Relaxed structures: Ba2MgWO6

In Ba2MgWO6, every Mg atom was replaced by Zn or Cd. Each began in the structure of Ba2MgWO6, and the atoms and the lattice relaxed within its symmetry.

Ba2ZnWO6 (Fm-3m), relaxed in PBE (GPAW):
{"group": "Fm-3m", "cell": {"a": 8.214}, "sites": [["Ba", "8c", 0.25, 0.25, 0.25], ["O", "24e", 0, 0, 0.2367], ["W", "4a", 0, 0, 0], ["Zn", "4b", 0, 0, 0.5]]}

Ba2CdWO6 (Fm-3m), relaxed in PBE (CP2K):
{"group": "Fm-3m", "cell": {"a": 8.467}, "sites": [["Ba", "8c", 0.25, 0.25, 0.25], ["Cd", "4b", 0, 0, 0.5], ["O", "24e", 0, 0, 0.2278], ["W", "4a", 0, 0, 0]]}

Ba2CdWO6 (Fm-3m), held on the lattice of Ba2MgWO6, relaxed in PBEsol (VASP):
{"group": "Fm-3m", "cell": {"a": 8.072}, "sites": [["Ba", "8c", 0.25, 0.25, 0.25], ["Cd", "4b", 0, 0, 0.5], ["O", "24e", 0, 0, 0.234], ["W", "4a", 0, 0, 0]]}

Ba2CdWO6 (Fm-3m), held on the lattice of Ba2MgWO6, relaxed in PBE (CP2K):
{"group": "Fm-3m", "cell": {"a": 8.22}, "sites": [["Ba", "8c", 0.25, 0.25, 0.25], ["Cd", "4b", 0, 0, 0.5], ["O", "24e", 0, 0, 0.2311], ["W", "4a", 0, 0, 0]]}
